Relaxed structures: Ru2CoNiAl4

Films of Ru2CoNiAl4 with (100) faces were cut to different thicknesses. Each has the bulk's composition, and bare surfaces. Indices refer to the conventional cell of the ordered crystal (I4/mmm). On the tetragonal axes of the simpler crystal in which Co and Ni aren't told apart, (100) is of the type {110}. The in-plane lattice was held at the bulk's, and all atoms relaxed.

Ru2CoNiAl4 (I4/mmm), relaxed in PBEsol:
{"group": "I4/mmm", "cell": {"a": 4.157, "c": 11.492}, "sites": [["Al", "8g", 0, 0.5, 0.1231], ["Co", "2b", 0, 0, 0.5], ["Ni", "2a", 0, 0, 0], ["Ru", "4e", 0, 0, 0.2502]]}

The (100) surface of Ru2CoNiAl4 (I4/mmm), 4.2 Å film, relaxed in r2SCAN:
16
Lattice="11.5018 0 0 0 4.1648 0 0 0 15.0783" pbc="T T F"
Al 1.419 0 6.506
Al 4.308 0 6.494
Al 7.194 0 6.494
Al 10.083 0 6.506
Ru 2.877 2.082 6.485
Ru 8.625 2.082 6.485
Ni 5.751 2.082 6.596
Co 0 2.082 6.667
Co 5.751 0 8.411
Ni 0 0 8.482
Ru 2.874 0 8.594
Ru 8.628 0 8.594
Al 1.443 2.082 8.584
Al 4.332 2.082 8.572
Al 7.17 2.082 8.572
Al 10.059 2.082 8.584

The (100) surface of Ru2CoNiAl4 (I4/mmm), 4.2 Å film, relaxed in PBEsol:
16
Lattice="11.4919 0 0 0 4.1567 0 0 0 15.0783" pbc="T T F"
Al 1.418 0 6.468
Al 4.299 0 6.455
Al 7.193 0 6.455
Al 10.074 0 6.468
Ru 2.871 2.078 6.504
Ru 8.62 2.078 6.504
Ni 5.746 2.078 6.626
Co 0 2.078 6.702
Co 5.746 0 8.377
Ni 0 0 8.453
Ru 2.874 0 8.574
Ru 8.617 0 8.574
Al 1.447 2.078 8.623
Al 4.328 2.078 8.61
Al 7.164 2.078 8.61
Al 10.045 2.078 8.623

The (100) surface of Ru2CoNiAl4 (I4/mmm), 6.2 Å film, relaxed in r2SCAN:
24
Lattice="11.5018 0 0 0 4.1648 0 0 0 17.1567" pbc="T T F"
Al 1.397 0 6.478
Al 4.337 0 6.511
Al 7.165 0 6.511
Al 10.104 0 6.478
Ru 2.873 2.082 6.488
Ru 8.628 2.082 6.488
Co 0 2.082 6.646
Ni 5.751 2.082 6.656
Ni 0 0 8.578
Ru 2.86 0 8.578
Co 5.751 0 8.578
Ru 8.642 0 8.578
Al 1.433 2.082 8.578
Al 4.298 2.082 8.578
Al 7.204 2.082 8.578
Al 10.069 2.082 8.578
Co 0 2.082 10.511
Ni 5.751 2.082 10.5
Al 4.337 0 10.645
Al 7.165 0 10.645
Al 1.397 0 10.678
Al 10.104 0 10.678
Ru 2.873 2.082 10.668
Ru 8.628 2.082 10.668

The (100) surface of Ru2CoNiAl4 (I4/mmm), 6.2 Å film, relaxed in PBEsol:
24
Lattice="11.4919 0 0 0 4.1567 0 0 0 17.1567" pbc="T T F"
Al 1.392 0 6.467
Al 4.334 0 6.5
Al 7.158 0 6.5
Al 10.1 0 6.467
Ru 2.865 2.078 6.511
Ru 8.627 2.078 6.511
Co 0 2.078 6.636
Ni 5.746 2.078 6.649
Ni 0 0 8.578
Ru 2.858 0 8.578
Co 5.746 0 8.578
Ru 8.634 0 8.578
Al 1.416 2.078 8.578
Al 4.31 2.078 8.578
Al 7.182 2.078 8.578
Al 10.076 2.078 8.578
Co 0 2.078 10.521
Ni 5.746 2.078 10.508
Ru 2.865 2.078 10.645
Ru 8.627 2.078 10.645
Al 1.392 0 10.69
Al 4.334 0 10.656
Al 7.158 0 10.656
Al 10.1 0 10.69

The (100) surface of Ru2CoNiAl4 (I4/mmm), 8.3 Å film, relaxed in r2SCAN:
32
Lattice="11.5018 0 0 0 4.1648 0 0 0 19.235" pbc="T T F"
Al 1.394 0 6.484
Al 4.344 0 6.499
Al 7.158 0 6.499
Al 10.107 0 6.484
Ru 2.873 2.082 6.464
Ru 8.629 2.082 6.464
Ni 5.751 2.082 6.64
Co 0 2.082 6.664
Ni 0 0 8.631
Ru 2.871 0 8.585
Co 5.751 0 8.62
Ru 8.631 0 8.585
Al 1.44 2.082 8.569
Al 4.311 2.082 8.557
Al 7.19 2.082 8.557
Al 10.062 2.082 8.569
Co 0 2.082 10.615
Ni 5.751 2.082 10.604
Al 1.439 0 10.678
Al 4.311 0 10.666
Al 7.191 0 10.666
Al 10.062 0 10.678
Ru 2.88 2.082 10.65
Ru 8.622 2.082 10.65
Ni 0 0 12.595
Co 5.751 0 12.571
Al 1.407 2.082 12.736
Al 10.095 2.082 12.736
Ru 2.878 0 12.771
Ru 8.624 0 12.771
Al 4.356 2.082 12.751
Al 7.145 2.082 12.751

The (100) surface of Ru2CoNiAl4 (I4/mmm), 8.3 Å film, relaxed in PBEsol:
32
Lattice="11.4919 0 0 0 4.1567 0 0 0 19.235" pbc="T T F"
Al 1.386 0 6.467
Al 4.338 0 6.479
Al 7.154 0 6.479
Al 10.106 0 6.467
Ru 2.863 2.078 6.503
Ru 8.629 2.078 6.503
Ni 5.746 2.078 6.637
Co 0 2.078 6.66
Ni 0 0 8.629
Ru 2.867 0 8.584
Co 5.746 0 8.604
Ru 8.625 0 8.584
Al 1.419 2.078 8.587
Al 4.322 2.078 8.569
Al 7.17 2.078 8.569
Al 10.073 2.078 8.587
Al 4.327 0 10.648
Al 7.165 0 10.648
Co 0 2.078 10.631
Ni 5.746 2.078 10.606
Al 1.424 0 10.666
Al 10.068 0 10.666
Ru 2.879 2.078 10.651
Ru 8.613 2.078 10.651
Ni 0 0 12.598
Co 5.746 0 12.575
Ru 2.883 0 12.732
Ru 8.609 0 12.732
Al 1.408 2.078 12.756
Al 4.36 2.078 12.768
Al 7.132 2.078 12.768
Al 10.084 2.078 12.756

The (100) surface of Ru2CoNiAl4 (I4/mmm), 10.4 Å film, relaxed in r2SCAN:
40
Lattice="11.5018 0 0 0 4.1648 0 0 0 21.3133" pbc="T T F"
Al 1.395 0 6.475
Al 4.353 0 6.496
Al 7.149 0 6.496
Al 10.107 0 6.475
Ru 2.877 2.082 6.458
Ru 8.625 2.082 6.458
Ni 5.751 2.082 6.647
Co 0 2.082 6.667
Ni 0 0 8.619
Ru 2.872 0 8.563
Co 5.751 0 8.635
Ru 8.63 0 8.563
Al 1.441 2.082 8.568
Al 4.313 2.082 8.563
Al 7.188 2.082 8.563
Al 10.061 2.082 8.568
Al 1.436 0 10.657
Al 4.307 0 10.657
Al 7.195 0 10.657
Al 10.066 0 10.657
Co 0 2.082 10.657
Ru 2.874 2.082 10.657
Ni 5.751 2.082 10.657
Ru 8.628 2.082 10.657
Ni 0 0 12.694
Co 5.751 0 12.679
Al 1.441 2.082 12.745
Al 10.061 2.082 12.745
Ru 2.872 0 12.75
Ru 8.63 0 12.75
Al 4.313 2.082 12.75
Al 7.188 2.082 12.75
Co 0 2.082 14.646
Ni 5.751 2.082 14.666
Al 1.395 0 14.838
Al 4.353 0 14.817
Al 7.149 0 14.817
Al 10.107 0 14.838
Ru 2.877 2.082 14.855
Ru 8.625 2.082 14.855

The (100) surface of Ru2CoNiAl4 (I4/mmm), 10.4 Å film, relaxed in PBEsol:
40
Lattice="11.4919 0 0 0 4.1567 0 0 0 21.3133" pbc="T T F"
Al 1.389 0 6.463
Al 4.346 0 6.484
Al 7.146 0 6.484
Al 10.103 0 6.463
Ru 2.869 2.078 6.499
Ru 8.622 2.078 6.499
Ni 5.746 2.078 6.648
Co 0 2.078 6.662
Ni 0 0 8.616
Ru 2.871 0 8.571
Co 5.746 0 8.632
Ru 8.621 0 8.571
Al 1.422 2.078 8.581
Al 4.323 2.078 8.575
Al 7.169 2.078 8.575
Al 10.07 2.078 8.581
Al 1.421 0 10.657
Al 4.315 0 10.657
Al 7.177 0 10.657
Al 10.071 0 10.657
Co 0 2.078 10.657
Ru 2.87 2.078 10.657
Ni 5.746 2.078 10.657
Ru 8.622 2.078 10.657
Ni 0 0 12.697
Ru 2.871 0 12.742
Co 5.746 0 12.682
Ru 8.621 0 12.742
Al 1.422 2.078 12.733
Al 4.323 2.078 12.738
Al 7.169 2.078 12.738
Al 10.07 2.078 12.733
Co 0 2.078 14.651
Ni 5.746 2.078 14.665
Al 4.346 0 14.83
Al 7.146 0 14.83
Ru 2.869 2.078 14.814
Ru 8.622 2.078 14.814
Al 1.389 0 14.851
Al 10.103 0 14.851
